AuAsS2 (Pm)

This crystal was modelled from AuPS2 (Pm) by replacing P by As.

How was it computed?
We optimised the atoms and lattice with plane-wave HSE06+D3 in VASP, keeping the symmetry. We then ran RPA@r2SCAN (VASP) on the result. For comparison we relaxed it with r2SCAN+D3(BJ) (VASP).

Computing times, on virtual CPUs of a shared Intel Xeon server
Method | k-points | One run
HSE06+D3 (VASP) | 3×5×3 | not given
r2SCAN+D3(BJ) (VASP) | 6×10×6 | not given
r2SCAN+D4 (VASP) | 6×10×6 | not given
PBE0 (PySCF) | 3×5×4 | 38 min on 1 CPU
RPA@r2SCAN (VASP) | n/a | not given
One run is the wall time to compute the 4-atom cell from scratch, at fixed geometry with those k-points, plus any analysis of its bands, orbitals and charges, which differs between methods. Semilocal runs correct the energies, forces and stresses of HSE06+D3 (VASP) for a coarse k-mesh, and a single run's time leaves them out. The RPA's time for a cell covers about twenty starts of its program, on the primitive cell and several k-meshes, which count as one run.

The formation energy's elemental references include the S8 molecule. The RPA's numerical error is about 5 meV per atom in a crystal with a clear gap and 15 in one without, or at times three times that, so it doesn't resolve smaller differences. HSE06+D3 (VASP): In tests on layered crystals, this functional mostly had a layer's own lattice within 1%, but put the layers 2 to 3% too far apart. The HSE06+D3 k-mesh is coarse, which can put its gap about 0.05 eV off.

What does the calculation predict?
Band gap (eV): HSE06+D3 gives 1.15, r2SCAN+D3(BJ) gives 0.42
Formation energy (eV/atom): r2SCAN+D3(BJ) gives −0.046, RPA@r2SCAN gives −0.067
Volume per atom (Å³): HSE06+D3 gives 24.82, r2SCAN+D3(BJ) gives 23.38
Harmonic-mean electron mass (m_e): r2SCAN+D3(BJ) gives 0.296

PBE0 typically makes a semiconductor's gap 0.5 eV too wide. The hybrid PBE0 in the program PySCF disagrees on the band gap, giving 1.69 eV. BEEF-vdW in the program VASP disagrees on the volume per atom, giving 27.41 Å³.

What is known of its stability?
At 0 K, HSE06+D3 finds no imaginary vibration at the zone centre.

Where are the atoms?
{"space_group": "Pm (No. 6)", "abc_angstrom": [5.492, 3.369, 5.714], "angles": [90, 110.08, 90], "sites": [["As", "1a", 0.1315, 0, 0.6602], ["S", "1a", 0.8085, 0, 0.3201], ["S", "1b", 0.4024, 0.5, 0.6465], ["Au", "1a", 0.992, 0, 0.0123]]}